Computed properties of Mn4CoPd2Ni (I4/mmm)

Mn4CoPd2Ni was derived from Fe4CoPd2Ni (I4/mmm; itself made from CoFe by substitution) by replacing Fe by Mn.

Method
PBEsol: plane-wave DFT (our DFT code), gave the structure
HSE06: hybrid DFT (our DFT code), at the PBEsol geometry
MACE-MPA-0: machine-learned potential, relaxed for itself

Computing times, on virtual CPUs of a shared AMD EPYC server
Method | k-points | One run
PBEsol (our DFT code) | 10×10×10 | 96 s on 1 CPU
r2SCAN (VASP) | 10×10×10 | not given
HISS (our DFT code) | 8×8×8 | 54 s on 16 CPUs
HSE06 (our DFT code) | 8×8×8 | 45 s on 16 CPUs
MACE-MPA-0 | n/a | under 1 s on 1 CPU
PBEsol+DMFT (w2dynamics) | 8×8×8 | not given
One run is the wall time to compute the 8-atom cell from scratch, at fixed geometry with those k-points, plus any analysis of its bands, orbitals and charges, which differs between methods. DMFT's k-points and times are for primitive cells, which can have fewer atoms, and one run covers its bands and all the iterations of its loop.

The cell's proportions changed by 38% as it relaxed. The formation energy's elemental references include antiferromagnetic fcc Mn. HSE06 tends to make a metal's bands too wide and its moments too large, so a GGA is often nearer to measurement. Bulk Mn4CoPd2Ni was computed with parallel spins. At its relaxed geometry under PBEsol, one antiparallel start ends about 20 meV per magnetic atom higher, and no other order was tried.

Properties
Formation energy (eV/atom): PBEsol gives 0.055, MACE-MPA-0 gives −0.063
Spin moment per atom (μB): PBEsol gives 2.26, HSE06 gives 2.38
Volume per atom (Å³): PBEsol gives 13.13, MACE-MPA-0 gives 13.82
Bulk modulus (GPa): PBEsol gives 170, MACE-MPA-0 gives 163

It has no band gap in PBEsol. It has none in HISS or HSE06 either. Dynamical mean-field theory (PBEsol+DMFT in w2dynamics; U = 7.3 eV and J = 0.88 eV on Co d; U = 6 eV and J = 0.76 eV on Mn d; U = 8.5 eV and J = 0.93 eV on Ni d; U = 5.1 eV and J = 0.7 eV on Pd d) describes the paramagnet at 600 K. Such results depend on U and J. The paramagnet is a bad metal, in which d electrons of Mn scatter too strongly to form quasiparticles, so it has no mass enhancement. It has unscreened d moments of up to 3.7 μB.

Stability
At 0 K, MACE-MPA-0 finds no imaginary vibration in a supercell of 64 atoms. In PBEsol it is unstable against its elements.

Structure
data_Mn4CoPd2Ni
_symmetry_space_group_name_H-M 'I4/mmm'
_symmetry_Int_Tables_number 139
_cell_length_a 5.907
_cell_length_b 5.907
_cell_length_c 6.018
_cell_angle_alpha 90
_cell_angle_beta 90
_cell_angle_gamma 90
loop_
_atom_site_label
_atom_site_fract_x
_atom_site_fract_y
_atom_site_fract_z
Mn1 0.25 0.25 0.25
Co1 0 0 0.5
Ni1 0 0 0
Pd1 0 0.5 0